Relaxed structures: Al7GaN4P4

Hydrostatic pressure was applied to Al7GaN4P4. The atoms and the lattice relaxed at each pressure.

Al7GaN4P4 (Pm), at 2 GPa, relaxed in PBEsol (VASP):
{"group": "Pm", "cell": {"a": 5.968, "b": 3.449, "c": 11.414, "beta": 90.58}, "sites": [["Al", "1a", 0.2954, 0, 0.5041], ["Al", "1a", 0.3327, 0, 0.0037], ["Al", "1a", 0.6673, 0, 0.7227], ["Al", "1a", 0.709, 0, 0.2346], ["Al", "1b", 0.1269, 0.5, 0.2852], ["Al", "1b", 0.1663, 0.5, 0.7176], ["Al", "1b", 0.8535, 0.5, 0.0301], ["Ga", "1b", 0.8503, 0.5, 0.5161], ["N", "1a", 0.3261, 0, 0.6715], ["N", "1b", 0.1602, 0.5, 0.4551], ["N", "1b", 0.833, 0.5, 0.6857], ["N", "1b", 0.8459, 0.5, 0.1982], ["P", "1a", 0.3244, 0, 0.2049], ["P", "1a", 0.6634, 0, 0.4363], ["P", "1a", 0.6822, 0, 0.9362], ["P", "1b", 0.1635, 0.5, 0.918]]}

Al7GaN4P4 (Pm), at 4 GPa, relaxed in PBEsol (VASP):
{"group": "Pm", "cell": {"a": 5.929, "b": 3.431, "c": 11.367, "beta": 90.6}, "sites": [["Al", "1a", 0.2956, 0, 0.504], ["Al", "1a", 0.333, 0, 0.0041], ["Al", "1a", 0.6665, 0, 0.723], ["Al", "1a", 0.7085, 0, 0.2336], ["Al", "1b", 0.1256, 0.5, 0.2861], ["Al", "1b", 0.1668, 0.5, 0.7169], ["Al", "1b", 0.8554, 0.5, 0.0302], ["Ga", "1b", 0.8491, 0.5, 0.5164], ["N", "1a", 0.3271, 0, 0.6715], ["N", "1b", 0.1602, 0.5, 0.4558], ["N", "1b", 0.8324, 0.5, 0.6862], ["N", "1b", 0.8453, 0.5, 0.1981], ["P", "1a", 0.323, 0, 0.2051], ["P", "1a", 0.6632, 0, 0.4355], ["P", "1a", 0.6833, 0, 0.9362], ["P", "1b", 0.1648, 0.5, 0.9171]]}

Al7GaN4P4 (Pm), at 6 GPa, relaxed in PBEsol (VASP):
{"group": "Pm", "cell": {"a": 5.89, "b": 3.417, "c": 11.322, "beta": 90.62}, "sites": [["Al", "1a", 0.2958, 0, 0.5039], ["Al", "1a", 0.3338, 0, 0.0045], ["Al", "1a", 0.6658, 0, 0.7237], ["Al", "1a", 0.7074, 0, 0.2323], ["Al", "1b", 0.1236, 0.5, 0.2872], ["Al", "1b", 0.1673, 0.5, 0.7161], ["Al", "1b", 0.8588, 0.5, 0.0304], ["Ga", "1b", 0.8474, 0.5, 0.5168], ["N", "1a", 0.3279, 0, 0.6715], ["N", "1b", 0.16, 0.5, 0.4566], ["N", "1b", 0.8316, 0.5, 0.6867], ["N", "1b", 0.8442, 0.5, 0.198], ["P", "1a", 0.3206, 0, 0.2054], ["P", "1a", 0.6629, 0, 0.4344], ["P", "1a", 0.6854, 0, 0.9367], ["P", "1b", 0.1674, 0.5, 0.9159]]}
